Relaxed structures: Ni2HfTiO6

Biaxial strain was applied to Ni2HfTiO6 in the (0001) plane. Positive strain is tensile. The atoms and the rest of the lattice relaxed, so that the only stress is the imposed one.

Ni2HfTiO6 (R3), spin-polarized, relaxed in r2SCAN (VASP):
{"group": "R3", "cell": {"a": 5.158, "c": 13.771}, "sites": [["Hf", "3a", 0, 0, 0.8577], ["Ni", "3a", 0, 0, 0.3495], ["Ni", "3a", 0, 0, 0.6491], ["O", "9b", 0.0056, 0.7058, 0.2481], ["O", "9b", 0.0123, 0.3678, 0.4184], ["Ti", "3a", 0, 0, 0.1443]]}

Ni2HfTiO6 (R3), -1.6% biaxial strain in the (0001) plane, spin-polarized, relaxed in r2SCAN (VASP):
{"group": "R3", "cell": {"a": 5.079, "c": 13.967}, "sites": [["Hf", "3a", 0, 0, 0.1425], ["Ni", "3a", 0, 0, 0.3494], ["Ni", "3a", 0, 0, 0.6516], ["O", "9b", 0.0323, 0.346, 0.9149], ["O", "9b", 0.0398, 0.6749, 0.4187], ["Ti", "3a", 0, 0, 0.8558]]}

Ni2HfTiO6 (R3), -1.6% biaxial strain in the (0001) plane, spin-polarized, relaxed in PBEsol (Quantum ESPRESSO):
{"group": "R3", "cell": {"a": 5.064, "c": 13.821}, "sites": [["Hf", "3a", 0, 0, 0.1422], ["Ni", "3a", 0, 0, 0.348], ["Ni", "3a", 0, 0, 0.6526], ["O", "9b", 0.0305, 0.3458, 0.9157], ["O", "9b", 0.0429, 0.6799, 0.418], ["Ti", "3a", 0, 0, 0.856]]}

Ni2HfTiO6 (R3), -0.8% biaxial strain in the (0001) plane, spin-polarized, relaxed in r2SCAN (VASP):
{"group": "R3", "cell": {"a": 5.12, "c": 13.864}, "sites": [["Hf", "3a", 0, 0, 0.1424], ["Ni", "3a", 0, 0, 0.3502], ["Ni", "3a", 0, 0, 0.651], ["O", "9b", 0.0335, 0.3458, 0.915], ["O", "9b", 0.0394, 0.6735, 0.4186], ["Ti", "3a", 0, 0, 0.8557]]}

Ni2HfTiO6 (R3), -0.8% biaxial strain in the (0001) plane, spin-polarized, relaxed in PBEsol (Quantum ESPRESSO):
{"group": "R3", "cell": {"a": 5.105, "c": 13.707}, "sites": [["Hf", "3a", 0, 0, 0.1422], ["Ni", "3a", 0, 0, 0.3489], ["Ni", "3a", 0, 0, 0.652], ["O", "9b", 0.0316, 0.3455, 0.9158], ["O", "9b", 0.0424, 0.6784, 0.4179], ["Ti", "3a", 0, 0, 0.8559]]}

Ni2HfTiO6 (R3), +0.8% biaxial strain in the (0001) plane, spin-polarized, relaxed in r2SCAN (VASP):
{"group": "R3", "cell": {"a": 5.203, "c": 13.665}, "sites": [["Hf", "3a", 0, 0, 0.8578], ["Ni", "3a", 0, 0, 0.3501], ["Ni", "3a", 0, 0, 0.6482], ["O", "9b", 0.0043, 0.7055, 0.2482], ["O", "9b", 0.0121, 0.369, 0.4184], ["Ti", "3a", 0, 0, 0.1443]]}

Ni2HfTiO6 (R3), +0.8% biaxial strain in the (0001) plane, spin-polarized, relaxed in PBEsol (Quantum ESPRESSO):
{"group": "R3", "cell": {"a": 5.188, "c": 13.492}, "sites": [["Hf", "3a", 0, 0, 0.858], ["Ni", "3a", 0, 0, 0.3489], ["Ni", "3a", 0, 0, 0.6495], ["O", "9b", 0.0091, 0.7082, 0.249], ["O", "9b", 0.0116, 0.3669, 0.4175], ["Ti", "3a", 0, 0, 0.1442]]}

Ni2HfTiO6 (R3), +1.6% biaxial strain in the (0001) plane, spin-polarized, relaxed in r2SCAN (VASP):
{"group": "R3", "cell": {"a": 5.244, "c": 13.572}, "sites": [["Hf", "3a", 0, 0, 0.1421], ["Ni", "3a", 0, 0, 0.3526], ["Ni", "3a", 0, 0, 0.6495], ["O", "9b", 0.0368, 0.3453, 0.915], ["O", "9b", 0.0385, 0.6698, 0.4184], ["Ti", "3a", 0, 0, 0.8557]]}

Ni2HfTiO6 (R3), +1.6% biaxial strain in the (0001) plane, spin-polarized, relaxed in PBEsol (Quantum ESPRESSO):
{"group": "R3", "cell": {"a": 5.229, "c": 13.385}, "sites": [["Hf", "3a", 0, 0, 0.8581], ["Ni", "3a", 0, 0, 0.3493], ["Ni", "3a", 0, 0, 0.6487], ["O", "9b", 0.0079, 0.7078, 0.2491], ["O", "9b", 0.0114, 0.3679, 0.4175], ["Ti", "3a", 0, 0, 0.1443]]}

Ni2HfTiO6 (R3), +1.6% biaxial strain in the (0001) plane, other dimensions held, spin-polarized, relaxed in r2SCAN (VASP):
{"group": "R3", "cell": {"a": 5.244, "c": 13.767}, "sites": [["Hf", "3a", 0, 0, 0.1427], ["Ni", "3a", 0, 0, 0.3522], ["Ni", "3a", 0, 0, 0.6506], ["O", "9b", 0.037, 0.345, 0.9145], ["O", "9b", 0.0377, 0.6688, 0.4185], ["Ti", "3a", 0, 0, 0.8557]]}

Ni2HfTiO6 (R3), +1.6% biaxial strain in the (0001) plane, other dimensions held, spin-polarized, relaxed in PBEsol (Quantum ESPRESSO):
{"group": "R3", "cell": {"a": 5.229, "c": 13.597}, "sites": [["Hf", "3a", 0, 0, 0.8574], ["Ni", "3a", 0, 0, 0.348], ["Ni", "3a", 0, 0, 0.6491], ["O", "9b", 0.0069, 0.7071, 0.249], ["O", "9b", 0.0111, 0.3685, 0.4181], ["Ti", "3a", 0, 0, 0.1442]]}
